Relaxed structures: KLiO

In KLiO, every Li atom was replaced by Na, Cu or Ag. Each began in the structure of KLiO, and the atoms and the lattice relaxed within its symmetry.

KLiO (Cmce), relaxed in LDA (VASP):
{"group": "Cmce", "cell": {"a": 8.302, "b": 6.257, "c": 6.302}, "sites": [["K", "8d", 0.1783, 0, 0], ["Li", "8f", 0, 0.1251, 0.3733], ["O", "8f", 0, 0.1704, 0.6662]]}

KLiO (Cmce), relaxed in mBEEF (VASP):
{"group": "Cmce", "cell": {"a": 8.758, "b": 6.35, "c": 6.376}, "sites": [["K", "8d", 0.1767, 0, 0], ["Li", "8f", 0, 0.1249, 0.3729], ["O", "8f", 0, 0.1695, 0.6661]]}

KNaO (Cmce), unstable to distortion according to a learned potential, relaxed in PBEsol (our DFT code):
{"group": "Cmce", "cell": {"a": 8.714, "b": 6.621, "c": 8.199}, "sites": [["K", "8d", 0.1909, 0, 0], ["Na", "8f", 0, 0.1062, 0.3396], ["O", "8f", 0, 0.228, 0.6017]]}

KNaO (Cmce), unstable to distortion according to a learned potential, relaxed in r2SCAN (our DFT code):
{"group": "Cmce", "cell": {"a": 8.595, "b": 6.656, "c": 8.164}, "sites": [["K", "8d", 0.1939, 0, 0], ["Na", "8f", 0, 0.1089, 0.3403], ["O", "8f", 0, 0.2235, 0.6044]]}

KNaO (Cmce), unstable to distortion according to a learned potential, relaxed in LDA (VASP):
{"group": "Cmce", "cell": {"a": 8.31, "b": 6.504, "c": 8.083}, "sites": [["K", "8d", 0.1972, 0, 0], ["Na", "8f", 0, 0.1102, 0.3376], ["O", "8f", 0, 0.224, 0.6013]]}
